Relaxed structures: Sc2Te3

The amount of As in a sheet of Sc2Te3 was varied, by putting it in place of one Te atom (6-fold site) in cells of 35, 20 and 10 atoms. In each cell the atoms and the in-plane lattice relaxed.

As substituting for Te (6-fold site) in a sheet of Sc2Te3, 8.33% As, spin-polarized, relaxed in PBEsol (GPAW):
20
Lattice="8.0612 0 0 -4.0306 6.9812 0 0 0 19.8927" pbc="T T F"
Te 2.009 1.16 6.536
Te 6.053 1.16 6.536
Te 4.031 4.662 6.536
Te 0 4.654 6.739
Sc 4.031 2.327 8.074
Sc 0 2.207 8.204
Sc -2.119 5.878 8.204
Sc 2.119 5.878 8.204
As 0 0 9.946
Te 4.031 0 9.946
Te -2.015 3.491 9.946
Te 2.015 3.491 9.946
Sc 1.911 1.104 11.688
Sc 6.15 1.104 11.688
Sc 4.031 4.774 11.688
Sc 0 4.654 11.818
Te 4.031 2.327 13.154
Te 0 2.319 13.357
Te -2.022 5.822 13.357
Te 2.022 5.822 13.357

As substituting for Te (6-fold site) in a sheet of Sc2Te3, 8.33% As, spin-polarized, relaxed in PBE (CP2K):
20
Lattice="8.2191 0 0 -4.1096 7.118 0 0 0 19.8927" pbc="T T F"
Te 2.047 1.182 6.496
Te 6.172 1.182 6.496
Te 4.11 4.754 6.496
Te 0 4.745 6.698
Sc 4.11 2.373 8.032
Sc 0 2.249 8.171
Sc -2.161 5.993 8.171
Sc 2.161 5.993 8.171
As 0 0 9.946
Te 4.11 0 9.946
Te -2.055 3.559 9.946
Te 2.055 3.559 9.946
Sc 1.948 1.125 11.722
Sc 6.271 1.125 11.722
Sc 4.11 4.868 11.722
Sc 0 4.745 11.861
Te 4.11 2.373 13.195
Te 0 2.364 13.396
Te -2.062 5.936 13.396
Te 2.062 5.936 13.396
